Computed properties of Ta5Pt (Cmmm)

This crystal was modelled from V5Pt (Cmmm) by replacing V by Ta.

How was it computed?
The DFT code relaxed the cell in r2SCAN, with the DFT code's soft PAW datasets, plane waves to 500 eV, Gaussian smearing of 0.1 eV. A copy was also relaxed with PBEsol.

Computing times, on virtual CPUs of a shared AMD EPYC server
Method | k-points | One run
r2SCAN | 10×10×13 | 78 s on 1 CPU
PBEsol | 10×10×13 | 61 s on 1 CPU
r2SCAN+SOC | 10×10×13 | 80 s on 4 CPUs
HSE06 | 8×8×11 | 46 s on 8 CPUs
One run is the wall time to compute the 6-atom cell from scratch, at fixed geometry with those k-points, plus any analysis of its bands, orbitals and charges, which differs between methods.

The plasma energy is the unscreened one, from the bands' slopes on the Fermi surface, which was sampled on a fine grid of its own, and not on the k-mesh. It is not the plasmon's energy, which is shifted by transitions between bands. Among metals that have been measured, Drude fits to optical data mostly come within 10% of such values for simple and noble metals. They are up to about 40% lower for transition metals and their compounds, and lower still for strongly correlated ones. The mean over directions is a root mean square. Spin-orbit coupling can matter with Pt and Ta: in tests on metals with 5d elements, it lowered the plasma energy by 5% typically and 17% at most. The product ρλ of resistivity and mean free path follows from the Fermi surface alone, which was sampled on a fine grid of its own, and not on the k-mesh. It assumes one mean free path λ for all electrons, and gives neither ρ nor λ by itself. The smaller it is, the less resistivity a thin film's or wire's surfaces add. As a guide to real films it is rough: among metals that have been measured, fits to resistivity against thickness match it for some, and are larger for most, at times tenfold. The mean over directions is a harmonic one. Spin-orbit coupling can matter with Pt and Ta: in tests on W and Pt, it raised ρλ by 10 to 25%.

Where are the atoms?
The crystal is orthorhombic (Cmmm). Its primitive cell in POSCAR format:
Ta5Pt
1.0
2.3088 -6.7573 0
2.3088 6.7573 0
0 0 3.342
Ta Pt
5 1
Direct
0 0 0
0.6671 0.3329 0
0.3329 0.6671 0
0.8355 0.1645 0.5
0.1645 0.8355 0.5
0.5 0.5 0.5

What is known of its stability?
At 0 K, PBEsol finds no imaginary vibration at the zone centre, though the machine-learned potential PET-MAD-S 1.6 finds a vibration that is very soft or unstable.

What does the calculation predict?
Formation energy (eV/atom): r2SCAN gives −0.249, PBEsol gives −0.236
Volume per atom (Å³): r2SCAN gives 17.38, PBEsol gives 17.06
Drude plasma energy (mean over directions), in eV: r2SCAN gives 5.11, PBEsol gives 5.26
Resistivity times mean free path, ρλ (mean over directions), in 10⁻¹⁶ Ω m²: r2SCAN gives 9.79, PBEsol gives 9.25

It has no band gap in r2SCAN, and the states at the Fermi level are mainly Ta d. It has none in HSE06 either.